InGa3AlAs5 (Imm2)

The starting structure is that of GaAs (F-43m), with 1/5 of the Ga replaced by In and 1/5 of the Ga replaced by Al in one ordered arrangement.

The geometry is from PBEsol (VASP, 450 eV cutoff) under symmetry constraints. Single-point runs followed with the hybrid HSEsol (VASP). Values from the machine-learned potential PET-MAD-S 1.6 follow a separate relaxation.

Computing times, on virtual CPUs of a shared server
Method | k-points | One run
PBEsol (VASP) | 6×6×6 | 8.6 min on 1 CPU
HSEsol (VASP) | 3×3×3 | 7.4 min on 6 CPUs
PET-MAD-S 1.6 | n/a | under 1 s on 1 CPU
One run is the wall time to compute the 10-atom cell from scratch, at fixed geometry with those k-points, plus any analysis of its bands, orbitals and charges, which differs between methods.

{"space_group": "Imm2 (No. 44)", "abc_angstrom": [4.067, 4.067, 28.763], "angles": [90, 90, 90], "sites": [["Al", "2a", 0, 0, 0.7985], ["Ga", "2a", 0, 0, 0.6044], ["Ga", "2a", 0, 0, 0.2013], ["Ga", "2a", 0, 0, 0.3957], ["As", "2b", 0, 0.5, 0.1529], ["As", "2b", 0.5, 0, 0.25], ["As", "2b", 0, 0.5, 0.347], ["As", "2b", 0.5, 0, 0.4437], ["As", "2b", 0.5, 0, 0.0564], ["In", "2a", 0, 0, 0.0001]]}

Band gap (eV): PBEsol gives 0.37, HSEsol gives 1.22
Formation energy (eV/atom): PBEsol gives −0.299, PET-MAD-S 1.6 gives −0.452
Volume per atom (Å³): PBEsol gives 23.79, PET-MAD-S 1.6 gives 23.92
Bulk modulus (GPa): PBEsol gives 67, PET-MAD-S 1.6 gives 63

In PBEsol the gap is direct; the valence edge is mainly As p; the conduction edge is mainly As s and Ga s.

At 0 K, PBEsol finds no imaginary vibration at the zone centre.